Relaxed structures: WCo

Films of WCo with (11-20) faces were cut to different thicknesses. Each has the bulk's composition, and bare surfaces. Indices refer to the conventional cell of the ordered crystal (R-3m). On the cubic axes of the simpler crystal in which Co and W aren't told apart, (11-20) is of the type {110}. The in-plane lattice was held at the bulk's, and all atoms relaxed.

The (11-20) surface of WCo (R-3m), 4.0 Å film, spin-polarized, relaxed in r2SCAN:
6
Lattice="4.6544 0.0453 0 -1.5958 4.3751 0 0 0 15.6764" pbc="T T F"
W 2.327 0.023 6.662
Co -0.798 2.188 6.732
Co 0 0 7.838
W 1.529 2.21 7.838
Co -0.798 2.188 8.945
W 2.327 0.023 9.014

The (11-20) surface of WCo (R-3m), 4.0 Å film, spin-polarized, relaxed in PBEsol:
6
Lattice="4.5094 0 0 -1.5885 4.355 0 0 0 15.6764" pbc="T T F"
W 2.255 0 6.646
Co -0.794 2.178 6.717
Co 0 0 7.838
W 1.46 2.178 7.838
W 2.255 0 9.03
Co -0.794 2.178 8.959

The (11-20) surface of WCo (R-3m), 5.4 Å film, spin-polarized, relaxed in r2SCAN:
8
Lattice="4.6544 0.0453 0 -1.5958 4.3751 0 0 0 17.0147" pbc="T T F"
W 2.327 0.023 6.721
Co -0.798 2.188 6.871
Co 0 0 7.739
W 1.529 2.21 7.765
W 2.327 0.023 9.25
Co -0.798 2.188 9.276
Co 0 0 10.144
W 1.529 2.21 10.294

The (11-20) surface of WCo (R-3m), 5.4 Å film, spin-polarized, relaxed in PBEsol:
8
Lattice="4.5094 0 0 -1.5885 4.355 0 0 0 17.0147" pbc="T T F"
W 2.255 0 6.654
Co -0.794 2.178 6.865
Co 0 0 7.669
W 1.46 2.178 7.787
W 2.255 0 9.227
Co -0.794 2.178 9.346
Co 0 0 10.15
W 1.46 2.178 10.36

The (11-20) surface of WCo (R-3m), 6.7 Å film, spin-polarized, relaxed in r2SCAN:
10
Lattice="4.6544 0.0453 0 -1.5958 4.3751 0 0 0 18.3529" pbc="T T F"
W 2.327 0.023 6.613
Co -0.798 2.188 6.837
Co 0 0 7.801
W 1.529 2.21 7.758
W 2.327 0.023 9.176
Co -0.798 2.188 9.176
Co 0 0 10.551
W 1.529 2.21 10.595
Co -0.798 2.188 11.516
W 2.327 0.023 11.739

The (11-20) surface of WCo (R-3m), 6.7 Å film, spin-polarized, relaxed in PBEsol:
10
Lattice="4.5094 0 0 -1.5885 4.355 0 0 0 18.3529" pbc="T T F"
W 2.255 0 6.583
Co -0.794 2.178 6.801
Co 0 0 7.751
W 1.46 2.178 7.762
W 2.255 0 9.176
Co -0.794 2.178 9.176
Co 0 0 10.601
W 1.46 2.178 10.591
Co -0.794 2.178 11.552
W 2.255 0 11.77

The (11-20) surface of WCo (R-3m), 8.0 Å film, spin-polarized, relaxed in r2SCAN:
12
Lattice="4.6544 0.0453 0 -1.5958 4.3751 0 0 0 19.6911" pbc="T T F"
W 2.327 0.023 6.638
Co -0.798 2.188 6.864
W 1.529 2.21 7.745
Co 0 0 7.795
W 2.327 0.023 9.168
Co -0.798 2.188 9.269
Co 0 0 10.422
W 1.529 2.21 10.523
W 2.327 0.023 11.946
Co -0.798 2.188 11.896
Co 0 0 12.827
W 1.529 2.21 13.053

The (11-20) surface of WCo (R-3m), 8.0 Å film, spin-polarized, relaxed in PBEsol:
12
Lattice="4.5094 0 0 -1.5885 4.355 0 0 0 19.6911" pbc="T T F"
W 2.255 0 6.604
Co -0.794 2.178 6.843
Co 0 0 7.755
W 1.46 2.178 7.765
W 2.255 0 9.142
Co -0.794 2.178 9.272
Co 0 0 10.419
W 1.46 2.178 10.549
W 2.255 0 11.926
Co -0.794 2.178 11.936
Co 0 0 12.848
W 1.46 2.178 13.087
